Relaxed structures: Rb2AgInBr6

Biaxial strain was applied to Rb2AgInBr6 in the (001) plane. Positive strain is tensile. The atoms and the rest of the lattice relaxed, so that the only stress is the imposed one.

Rb2AgInBr6 (Fm-3m), -2.4% biaxial strain in the (001) plane, relaxed in PBEsol (VASP):
{"group": "I4/mmm", "cell": {"a": 7.493, "c": 11.073}, "sites": [["Ag", "2b", 0, 0, 0.5], ["Br", "4e", 0, 0, 0.2439], ["Br", "8h", 0.2495, 0.2495, 0], ["In", "2a", 0, 0, 0], ["Rb", "4d", 0, 0.5, 0.25]]}

Rb2AgInBr6 (Fm-3m), -1.2% biaxial strain in the (001) plane, relaxed in PBEsol (VASP):
{"group": "I4/mmm", "cell": {"a": 7.585, "c": 10.967}, "sites": [["Ag", "2b", 0, 0, 0.5], ["Br", "4e", 0, 0, 0.2452], ["Br", "8h", 0.2486, 0.2486, 0], ["In", "2a", 0, 0, 0], ["Rb", "4d", 0, 0.5, 0.25]]}

Rb2AgInBr6 (Fm-3m), +1.2% biaxial strain in the (001) plane, relaxed in PBEsol (VASP):
{"group": "I4/mmm", "cell": {"a": 7.769, "c": 10.755}, "sites": [["Ag", "2b", 0, 0, 0.5], ["Br", "4e", 0, 0, 0.2501], ["Br", "8h", 0.245, 0.245, 0], ["In", "2a", 0, 0, 0], ["Rb", "4d", 0, 0.5, 0.25]]}

Rb2AgInBr6 (Fm-3m), +2.4% biaxial strain in the (001) plane, relaxed in PBEsol (VASP):
{"group": "I4/mmm", "cell": {"a": 7.862, "c": 10.674}, "sites": [["Ag", "2b", 0, 0, 0.5], ["Br", "4e", 0, 0, 0.2526], ["Br", "8h", 0.2427, 0.2427, 0], ["In", "2a", 0, 0, 0], ["Rb", "4d", 0, 0.5, 0.25]]}

Rb2AgInBr6 (Fm-3m), +2.4% biaxial strain in the (001) plane, other dimensions held, relaxed in PBEsol (VASP):
{"group": "I4/mmm", "cell": {"a": 7.862, "c": 10.857}, "sites": [["Ag", "2b", 0, 0, 0.5], ["Br", "4e", 0, 0, 0.2511], ["Br", "8h", 0.243, 0.243, 0], ["In", "2a", 0, 0, 0], ["Rb", "4d", 0, 0.5, 0.25]]}
